MgLa3Al (Cmcm)

The starting structure is a calculated one from the Alexandria database (agm005818127).

Method
We optimised the atoms and lattice with plane-wave r2SCAN in our DFT code, keeping the symmetry. We then ran the hybrid HSE06 (our DFT code) on the result. For comparison we relaxed it with PBEsol (our DFT code) and r2SCAN+D3(BJ)+SOC (our DFT code).

Computing times, on virtual CPUs of a shared AMD EPYC server
Method | k-points | One run
r2SCAN (our DFT code) | 6×6×6 | 1.8 min on 2 CPUs
r2SCAN (VASP) | 6×6×6 | not given
PBEsol (our DFT code) | 6×6×6 | 76 s on 1 CPU
TM (VASP) | 6×6×6 | not given
r2SCAN+D3(BJ)+SOC (our DFT code) | 6×6×6 | 70 s on 8 CPUs
HSE06 (our DFT code) | 6×6×6 | 2.3 min on 8 CPUs
HSE12 (our DFT code) | 6×6×6 | 2.6 min on 8 CPUs
One run is the wall time to compute the 10-atom cell from scratch, at fixed geometry with those k-points, plus any analysis of its bands, orbitals and charges, which differs between methods.

HSE06 tends to make a metal's bands too wide and its moments too large, so a GGA is often nearer to measurement. The density of states is a broadened average over interpolated bands, and can be 20% or more from the value at the Fermi level itself.

Structure
{"space_group": "Cmcm (No. 63)", "abc_angstrom": [5.553, 19.852, 5.558], "angles": [90, 90, 90], "sites": [["Mg", "4c", 0, 0.6542, 0.25], ["Al", "4c", 0, 0.1547, 0.75], ["La", "4c", 0, 0.0565, 0.25], ["La", "4c", 0, 0.2468, 0.25], ["La", "4c", 0, 0.4333, 0.25]]}

Stability
At 0 K, PBEsol finds no imaginary vibration at the zone centre.

Properties
Property | Method and value
Formation energy (eV/atom) | r2SCAN gives −0.197, PBEsol gives −0.163, r2SCAN+D3(BJ)+SOC gives −0.193
Volume per atom (Å³) | r2SCAN gives 30.63, PBEsol gives 28.97, r2SCAN+D3(BJ)+SOC gives 29.81
Bulk modulus (GPa) | PBEsol gives 38
Density of states at E_F (states/eV per atom) | r2SCAN gives 0.91, HSE06 gives 0.72, PBEsol gives 0.98, r2SCAN+D3(BJ)+SOC gives 0.86
Shear modulus (GPa) | PBEsol gives 20
Debye temperature from elasticity (K) | PBEsol gives 206
Highest phonon at Γ (cm⁻¹) | PBEsol gives 221

It has no band gap in r2SCAN, and the states at the Fermi level are mainly La d. It has none in HSE06 or HSE12 either.